Orthorhombic MgCu2SiTe2S2 from first principles

This crystal was built from MgCu2SiS4 (Pmn21) by replacing 50% of the S by Te in an ordered pattern.

How was it computed?
We optimised the atoms and lattice with plane-wave HSE06 in VASP, keeping the symmetry. For comparison we relaxed it with r2SCAN (VASP) and the machine-learned potential MACE-MPA-0.

Computing times, on virtual CPUs of a shared AMD EPYC server
Method | k-points | One run
HSE06 (VASP) | 2×2×2 | 6.2 min on 16 CPUs
r2SCAN (VASP) | 3×4×4 | 3.9 min on 12 CPUs
mBJ (VASP) | 3×4×4 | 28 min on 2 CPUs
TASK (VASP) | 3×4×4 | 12 min on 4 CPUs
Hartree-Fock (VASP) | 2×2×2 | 4 min on 16 CPUs
MACE-MPA-0 | n/a | under 1 s on 1 CPU
One run is the wall time to compute the 16-atom cell from scratch, at fixed geometry with those k-points, plus any analysis of its bands, orbitals and charges, which differs between methods. Semilocal runs correct the energies, forces and stresses of HSE06 (VASP) for a coarse k-mesh, and a single run's time leaves them out.

Spin-orbit coupling is left out of the properties listed below, though the crystal holds Te. The formation energy's elemental references include the S8 molecule. The HSE06 k-mesh is coarse, which can put its gap about 0.1 eV off.

What does the calculation predict?
Band gap (eV): HSE06 gives 1.53, r2SCAN gives 1.00
Formation energy (eV/atom): HSE06 gives −0.573, r2SCAN gives −0.547, MACE-MPA-0 gives −0.465
Volume per atom (Å³): HSE06 gives 22.99, r2SCAN gives 22.77, MACE-MPA-0 gives 23.55
Bulk modulus (GPa): MACE-MPA-0 gives 54

Hartree-Fock typically makes a semiconductor's gap 5.9 eV too wide. Hartree-Fock in the program VASP disagrees on the band gap, giving 7.36 eV. Local-orbital PBEsol in the program GPAW disagrees on the band gap, giving 0.46 eV.

What is known of its stability?
At 0 K, MACE-MPA-0 finds no imaginary vibration in a supercell of 64 atoms. Its HSE06 energy of mixing from MgCu2SiS4 and MgCu2SiTe4 in the Pmn21 structure is +57 meV/atom.

Where are the atoms?
data_MgCu2SiTe2S2
_symmetry_space_group_name_H-M 'Pmn21'
_symmetry_Int_Tables_number 31
_cell_length_a 8.036
_cell_length_b 6.9
_cell_length_c 6.634
_cell_angle_alpha 90
_cell_angle_beta 90
_cell_angle_gamma 90
loop_
_atom_site_label
_atom_site_fract_x
_atom_site_fract_y
_atom_site_fract_z
Mg1 0 0.6927 0.5465
Si1 0 0.3054 0.0246
Te1 0 0.6554 0.123
Te2 0 0.3044 0.6483
S1 0.2199 0.1549 0.1282
Cu1 0.2523 0.1483 0.4742